Na2MnGeO5 (P4/nmm)

The starting structure is that of Na2TiSiO5 (P4/nmm), with Ti replaced by Mn, and Si replaced by Ge.

VASP relaxed the atoms and the lattice in PBE+U, with PBE PAW potentials (O, Na_pv, Mn_pv, Ge_d), a 520 eV cutoff, Gaussian smearing of 0.05 eV, U = 3.9 eV on Mn d and 4×4×4 k-points along the computed cell's own vectors. r2SCAN was run once at that geometry, with no U, from the same starting spins. The spins are collinear and spin–orbit coupling is left out, so no moment has an orbital part. An atom's moment is the part within a sphere round it, so the atoms' moments needn't add up to the cell's. In a test, such moments on V to Ni lay typically 0.2 to 0.4 μB from measured ordered moments. In a test, a search of spin orders like the one below ended with antiparallel spins for three in four known antiferromagnets, and with parallel ones for seven in eight ferromagnets.

Computing times, on virtual CPUs of a shared Intel Xeon server
Method | k-points | Work | Runs | Total CPU time
PBE+U (VASP) | 4×4×4 | 1 cell of 18 atoms, relaxed | 5 | 54 min
r2SCAN (VASP) | 4×4×4 | 1 cell of 18 atoms, fixed geometry | 1 | 30 min
A total includes any relaxation, mostly from another method's geometry, and further runs for band edges, spin states, other properties or references, whose cells and meshes can differ.

The PBE+U formation energy is against the pure elements, each relaxed by the same method but with no U on Mn. It includes the fitted corrections of Wang et al. (2021) that the Materials Project uses: −0.687 eV for each O and −1.668 eV for each Mn. In a test on known compounds, such values lay typically 0.05 eV per atom from measured enthalpies, and over 0.18 in one case of ten. It doesn't show whether the crystal is stable against other compounds.

The crystal is tetragonal (P4/nmm). Its 18-atom cell in JSON:
{"lattice_angstrom": [[6.6332, 0.0, 0.0], [0.0, 6.6332, 0.0], [0.0, 0.0, 5.2423]], "species": ["O", "O", "O", "O", "O", "O", "O", "O", "O", "O", "Na", "Na", "Na", "Na", "Mn", "Mn", "Ge", "Ge"], "fractional": [[0.5, 0.0, 0.7612], [0.0, 0.5, 0.2388], [0.5, 0.2823, 0.1967], [0.5, 0.7177, 0.1967], [0.7823, 0.0, 0.1967], [0.2177, 0.0, 0.1967], [0.2823, 0.5, 0.8033], [0.0, 0.7823, 0.8033], [0.7177, 0.5, 0.8033], [0.0, 0.2177, 0.8033], [0.25, 0.25, 0.5], [0.25, 0.75, 0.5], [0.75, 0.25, 0.5], [0.75, 0.75, 0.5], [0.5, 0.0, 0.0941], [0.0, 0.5, 0.9059], [0.0, 0.0, 0.0], [0.5, 0.5, 0.0]]}

Spin moments in μB, in the same order of atoms:
PBE+U: 0.02 −0.02 −0.04 −0.04 −0.04 −0.04 0.04 0.04 0.04 0.04 0.00 0.00 0.00 0.00 3.00 −3.00 0.00 0.00
r2SCAN: 0.14 −0.14 −0.01 −0.01 −0.01 −0.01 0.01 0.01 0.01 0.01 0.00 0.00 0.00 0.00 2.73 −2.73 0.00 0.00

Property | Method and value
Net spin moment of the 18-atom cell | PBE+U gives 0.00 μB, r2SCAN gives 0.00 μB
Formation energy | PBE+U gives −1.956 eV/atom
Volume | PBE+U gives 12.81 Å³ per atom

In PBE+U the state given has antiparallel spins that cancel, and a gap at the computed k-points. Its spins started with sizes of 5 μB on Mn. The crystal was first relaxed from a start with parallel spins, and one other pattern of signs was then tried at that geometry. That lay 5 meV per atom of Mn below the first state, so it was relaxed in its turn and is the one given. The first had parallel spins, with a net moment of 6.00 μB for this cell. So small a difference leaves the true order open. The relaxation kept the symmetry of the atoms and their starting spins. Any distortions of under 0.02 Å were then averaged out.